Crystal record: HgGeN2 (P-6m2)

This crystal was built from HgSiN2 (P-6m2; itself made from BN by substitution) by replacing Si by Ge.

How was it computed?
The geometry is from PBE+D3(BJ) (VASP, 520 eV cutoff) under symmetry constraints. Single-point runs followed with LAK (VASP).

Computing times, on virtual CPUs of a shared server
Method | k-points | One run
PBE+D3(BJ) (VASP) | 13×13×7 | 62 s on 1 CPU
LAK (VASP) | 13×13×7 | 3.8 min on 1 CPU
One run is the wall time to compute the 4-atom cell from scratch, at fixed geometry with those k-points, plus any analysis of its bands, orbitals and charges, which differs between methods.

A machine-learned potential finds that this structure, once disturbed, distorts and gains at least 673 meV per atom. The density of states is a broadened average over interpolated bands, and can be 20% or more from the value at the Fermi level itself. The Fermi velocity is from interpolated bands, which at times puts it 10 to 20% too low.

Where are the atoms?
The crystal is hexagonal (P-6m2). Its primitive cell in fractional coordinates:
a, b, c = 3.513, 3.513, 6.071 Å; α, β, γ = 90°, 90°, 120°
N 0.6667 0.3333 0
N 0.3333 0.6667 0.5
Ge 0 0 0.5
Hg 0 0 0

What does the calculation predict?
Property | Method and value
Formation energy (eV/atom) | PBE+D3(BJ) gives 1.241
Volume per atom (Å³) | PBE+D3(BJ) gives 16.22
Density of states at E_F (states/eV per atom) | PBE+D3(BJ) gives 0.44, LAK gives 0.38
Mean Fermi velocity (10⁵ m/s) | PBE+D3(BJ) gives 3.1, LAK gives 3.6

It has no band gap in PBE+D3(BJ). With 18×18×9 k-points in place of 13×13×7, PBE+D3(BJ) gives a density of states at E_F of 0.59 states/eV per atom. Local-orbital vdW-DF in the program SIESTA disagrees on the density of states at E_F, giving 0.81 states/eV per atom.

What is known of its stability?
At 0 K, local-orbital vdW-DF in the program SIESTA finds it unstable, with imaginary vibration at the zone centre (down to 97i cm⁻¹). In PBE+D3(BJ) it is unstable against its elements.